Relaxed structures: Ti4AlN3

A uniaxial stress strained Ti4AlN3 along [0001]. Positive strain is tensile. The atoms and the rest of the lattice relaxed, so that the only stress is the imposed one.

Ti4AlN3 (P63/mmc), relaxed in PBEsol (VASP):
{"group": "P6_3/mmc", "cell": {"a": 2.964, "c": 23.272}, "sites": [["Al", "2c", "1/3", "2/3", 0.25], ["N", "2a", 0, 0, 0], ["N", "4f", "1/3", "2/3", 0.6055], ["Ti", "4e", 0, 0, 0.154], ["Ti", "4f", "1/3", "2/3", 0.0537]]}

Ti4AlN3 (P63/mmc), -3% uniaxial strain along [0001], relaxed in PBEsol (VASP):
{"group": "P6_3/mmc", "cell": {"a": 2.984, "c": 22.574}, "sites": [["Al", "2c", "1/3", "2/3", 0.25], ["N", "2a", 0, 0, 0], ["N", "4f", "1/3", "2/3", 0.6063], ["Ti", "4e", 0, 0, 0.155], ["Ti", "4f", "1/3", "2/3", 0.054]]}

Ti4AlN3 (P63/mmc), -1.5% uniaxial strain along [0001], relaxed in PBEsol (VASP):
{"group": "P6_3/mmc", "cell": {"a": 2.974, "c": 22.924}, "sites": [["Al", "2c", "1/3", "2/3", 0.25], ["N", "2a", 0, 0, 0], ["N", "4f", "1/3", "2/3", 0.6059], ["Ti", "4e", 0, 0, 0.1545], ["Ti", "4f", "1/3", "2/3", 0.0538]]}

Ti4AlN3 (P63/mmc), +1.5% uniaxial strain along [0001], relaxed in PBEsol (VASP):
{"group": "P6_3/mmc", "cell": {"a": 2.956, "c": 23.622}, "sites": [["Al", "2c", "1/3", "2/3", 0.25], ["N", "2a", 0, 0, 0], ["N", "4f", "1/3", "2/3", 0.6051], ["Ti", "4e", 0, 0, 0.1534], ["Ti", "4f", "1/3", "2/3", 0.0535]]}

Ti4AlN3 (P63/mmc), +3% uniaxial strain along [0001], relaxed in PBEsol (VASP):
{"group": "P6_3/mmc", "cell": {"a": 2.948, "c": 23.971}, "sites": [["Al", "2c", "1/3", "2/3", 0.25], ["N", "2a", 0, 0, 0], ["N", "4f", "1/3", "2/3", 0.6046], ["Ti", "4e", 0, 0, 0.1526], ["Ti", "4f", "1/3", "2/3", 0.0532]]}

Ti4AlN3 (P63/mmc), +3% uniaxial strain along [0001], other dimensions held, relaxed in PBEsol (VASP):
{"group": "P6_3/mmc", "cell": {"a": 2.964, "c": 23.971}, "sites": [["Al", "2c", "1/3", "2/3", 0.25], ["N", "2a", 0, 0, 0], ["N", "4f", "1/3", "2/3", 0.6045], ["Ti", "4e", 0, 0, 0.1524], ["Ti", "4f", "1/3", "2/3", 0.0532]]}
